Relaxed structures: Ti

In pure Ti, every Ti atom was replaced by Cu or In. Each began in the structure of Ti, and the atoms and the lattice relaxed within its symmetry.

Ti (P63/mmc), relaxed in vdW-DF3-opt2 (Quantum ESPRESSO):
{"group": "P6_3/mmc", "cell": {"a": 2.912, "c": 4.608}, "sites": [["Ti", "2c", "1/3", "2/3", 0.25]]}

Ti (P63/mmc), relaxed in TM (VASP):
{"group": "P6_3/mmc", "cell": {"a": 2.926, "c": 4.637}, "sites": [["Ti", "2c", "1/3", "2/3", 0.25]]}

Ti (P63/mmc), relaxed in HSE12s+SOC (our DFT code):
{"group": "P6_3/mmc", "cell": {"a": 2.926, "c": 4.634}, "sites": [["Ti", "2c", "1/3", "2/3", 0.25]]}

In (P63/mmc), relaxed in vdW-DF3-opt2 (Quantum ESPRESSO):
{"group": "P6_3/mmc", "cell": {"a": 3.417, "c": 5.377}, "sites": [["In", "2c", "1/3", "2/3", 0.25]]}

In (P63/mmc), relaxed in TM (VASP):
{"group": "P6_3/mmc", "cell": {"a": 3.322, "c": 5.247}, "sites": [["In", "2c", "1/3", "2/3", 0.25]]}

In (P63/mmc), relaxed in HSE06 (our DFT code):
{"group": "P6_3/mmc", "cell": {"a": 3.374, "c": 5.447}, "sites": [["In", "2c", "1/3", "2/3", 0.25]]}

In (P63/mmc), relaxed in HSE12s+SOC (our DFT code):
{"group": "P6_3/mmc", "cell": {"a": 3.371, "c": 5.444}, "sites": [["In", "2c", "1/3", "2/3", 0.25]]}

In (P63/mmc), relaxed in vdW-DF-cx (SIESTA):
{"group": "P6_3/mmc", "cell": {"a": 3.411, "c": 5.322}, "sites": [["In", "2c", "1/3", "2/3", 0.25]]}
